Trigonal Er2BiSe from first principles

Er2BiSe was modelled from Sc2SbSe (R-3m) by replacing Sc by Er, then replacing Sb by Bi.

PBEsol: plane-wave DFT (VASP), gave the structure
HSE06: hybrid DFT (our DFT code), relaxed for itself
SevenNet-0: machine-learned potential, relaxed for itself

Computing times, on virtual CPUs of a shared Intel Xeon server
Method | k-points | One run
PBEsol (VASP) | 11×11×11 | not given
r2SCAN (our DFT code) | 11×11×11 | 1.8 min on 8 CPUs
HISS (our DFT code) | 6×6×6 | 3.7 min on 6 CPUs
HSE06 (our DFT code) | 9×9×9 | 6 min on 16 CPUs
SevenNet-0 | n/a | under 1 s on 1 CPU
One run is the wall time to compute the 4-atom cell from scratch, at fixed geometry with those k-points, plus any analysis of its bands, orbitals and charges, which differs between methods.

PBEsol: Without U the 4f levels lie too near the Fermi level. HSE06: An open 4f shell can settle in one of several states, which need not be the lowest. HSE06 tends to make a metal's bands too wide and its moments too large, so a GGA is often nearer to measurement. The density of states is a broadened average over interpolated bands, and can be 20% or more from the value at the Fermi level itself. The spins were started parallel, and another order may lie lower. The k-mesh alone can make changes of about 3% in the density of states, so its trend here is hardly resolved.

The crystal is trigonal (R-3m). Its primitive cell in JSON:
{"lattice_angstrom": [[1.2076, -3.4667, 2.1195], [0.0, 0.0, 4.2389], [-6.2268, -3.4648, -2.1195]], "species": ["Er", "Er", "Se", "Bi"], "fractional": [[0.2442, 0.5117, 0.2675], [0.7558, 0.4883, 0.7325], [0.5, 0.0, 0.5], [0.0, 0.0, 0.0]]}

At 0 K, SevenNet-0 finds no imaginary vibration in a supercell of 16 atoms.

Property | PBEsol | HSE06 | SevenNet-0
Formation energy (eV/atom) | −1.418 | n/a | −1.305
Spin moment per atom (μB) | 1.24 | 1.52 | n/a
Volume per atom (Å³) | 27.31 | 26.82 | 26.82
Bulk modulus (GPa) | n/a | n/a | 76
Density of states within 0.4 eV of E_F (states/eV per atom) | 2.97 | 0.39 | n/a

It has no band gap in PBEsol, and the states at the Fermi level are mainly Er f. It has none in HSE06 either. In our DFT code, PBEsol gives a density of states within 0.4 eV of E_F of 2.43 states/eV per atom.